Relaxed structures: CaAuAl

One point defect at a time was put into CaAuAl: Ca vacancy; Au-on-Ca antisite. The perfect cell has 27 atoms. Its lattice was held, and the atoms relaxed.

CaAuAl (P31m), relaxed in r2SCAN (VASP):
{"group": "P31m", "cell": {"a": 7.196, "c": 4.276}, "sites": [["Al", "3c", 0, 0.2333, 0.4998], ["Au", "1a", 0, 0, 0.9997], ["Au", "2b", "1/3", "2/3", 0.5001], ["Ca", "3c", 0, 0.5833, 0.0002]]}

CaAuAl (P31m), relaxed in PBEsol (VASP):
{"group": "P31m", "cell": {"a": 7.125, "c": 4.262}, "sites": [["Al", "3c", 0, 0.2364, 0.5002], ["Au", "1a", 0, 0, 0.0003], ["Au", "2b", "1/3", "2/3", 0.4999], ["Ca", "3c", 0, 0.5832, 0.9998]]}

A neutral Ca vacancy in CaAuAl (P31m), 27-atom cell, relaxed in r2SCAN (VASP):
26
Lattice="7.1957 0 -4.2765 3.5978 -6.2316 4.2765 -3.5978 -6.2316 -4.2765" pbc="T T T"
Al 2.804 -7.69 -6.417
Al 5.257 -6.273 -6.417
Al 2.743 -4.752 -6.416
Au 3.681 -6.376 -4.269
Ca 0.629 -6.234 -4.279
Ca 5.085 -3.662 -4.279
Au -0.119 -8.349 -2.178
Au -0.037 -4.193 -2.151
Au 7.29 -4.072 -2.178
Au 3.65 -2.064 -2.151
Au 3.664 -10.311 -2.081
Au 7.098 -8.329 -2.081
Al 2.792 -7.71 -2.125
Al 5.281 -6.273 -2.125
Al 2.789 -4.831 -2.147
Ca 1.504 -2.605 -0.108
Ca 1.428 -9.842 -0.002
Ca 0.528 -6.279 0.012
Au 3.584 -6.208 0.006
Ca 7.809 -6.157 -0.002
Ca 5.173 -3.597 0.012
Ca 5.081 -8.8 0.09
Al 2.722 -7.658 2.129
Al 5.272 -6.186 2.129
Al 2.738 -4.743 2.139
Au 3.598 -6.232 4.265

A neutral Ca vacancy in CaAuAl (P31m), 27-atom cell, relaxed in PBEsol (VASP):
26
Lattice="7.1252 0 -4.2617 3.5626 -6.1706 4.2617 -3.5626 -6.1706 -4.2617" pbc="T T T"
Al 2.767 -7.635 -6.394
Al 5.229 -6.214 -6.394
Al 2.705 -4.685 -6.402
Au 3.645 -6.313 -4.255
Ca 0.624 -6.17 -4.269
Ca 5.031 -3.625 -4.269
Au -0.081 -8.256 -2.167
Au 7.191 -4.058 -2.167
Au 3.616 -10.22 -2.081
Au 7.043 -8.241 -2.081
Al 2.74 -7.645 -2.119
Al 5.251 -6.195 -2.119
Al 2.745 -4.754 -2.143
Au -0.028 -4.147 -2.145
Au 3.605 -2.049 -2.145
Ca 1.493 -2.585 -0.088
Ca 1.42 -9.749 0.002
Ca 0.527 -6.215 0.009
Au 3.546 -6.141 0.01
Ca 7.733 -6.104 0.002
Ca 5.119 -3.564 0.009
Ca 5.028 -8.708 0.075
Al 2.684 -7.61 2.124
Al 5.248 -6.13 2.124
Al 2.699 -4.674 2.145
Au 3.565 -6.175 4.25

A neutral Au-on-Ca antisite in CaAuAl (P31m), 27-atom cell, relaxed in r2SCAN (VASP):
27
Lattice="7.1957 0 -4.2765 3.5978 -6.2316 4.2765 -3.5978 -6.2316 -4.2765" pbc="T T T"
Al 2.794 -7.67 -6.427
Al 5.245 -6.255 -6.427
Au 5.415 -9.38 -4.317
Ca 0.645 -6.196 -4.318
Ca 5.043 -3.657 -4.318
Au 3.748 -6.491 -4.242
Al 6.28 -10.878 -2.25
Au -0.07 -8.286 -2.173
Al 2.786 -4.826 -2.163
Au -0.039 -4.2 -2.152
Au 7.211 -4.083 -2.173
Au 3.656 -2.067 -2.152
Au 3.632 -10.245 -2.102
Au 7.056 -8.268 -2.102
Al 2.722 -7.674 -2.093
Al 5.285 -6.194 -2.093
Ca 1.519 -2.631 -0.108
Ca 1.441 -9.835 0.019
Ca 0.492 -6.265 0.018
Au 3.556 -6.16 0.032
Ca 7.797 -6.165 0.019
Ca 5.18 -3.559 0.018
Au 0.044 -0.076 -0.01
Ca 5.051 -8.748 0.112
Al 2.681 -7.624 2.143
Al 5.262 -6.133 2.143
Al 2.708 -4.69 2.214

A neutral Au-on-Ca antisite in CaAuAl (P31m), 27-atom cell, relaxed in PBEsol (VASP):
27
Lattice="7.1252 0 -4.2617 3.5626 -6.1706 4.2617 -3.5626 -6.1706 -4.2617" pbc="T T T"
Al 2.763 -7.628 -6.403
Al 5.225 -6.207 -6.403
Au 5.272 -9.131 -4.303
Ca 0.651 -6.137 -4.305
Ca 4.989 -3.632 -4.305
Au 3.727 -6.455 -4.222
Al 6.208 -10.752 -2.272
Au -0.058 -8.21 -2.15
Al 2.749 -4.762 -2.163
Au 7.139 -4.055 -2.15
Au 3.591 -10.16 -2.112
Au 7.003 -8.19 -2.112
Al 2.68 -7.62 -2.083
Al 5.259 -6.131 -2.083
Au -0.031 -4.151 -2.147
Au 3.61 -2.049 -2.147
Ca 1.51 -2.615 -0.097
Ca 1.427 -9.745 0.019
Ca 0.495 -6.2 0.018
Au 3.523 -6.103 0.039
Ca 7.726 -6.108 0.019
Ca 5.122 -3.529 0.018
Au 0.04 -0.069 -0.009
Ca 5.004 -8.668 0.093
Al 2.649 -7.589 2.137
Al 5.248 -6.088 2.137
Al 2.669 -4.623 2.238
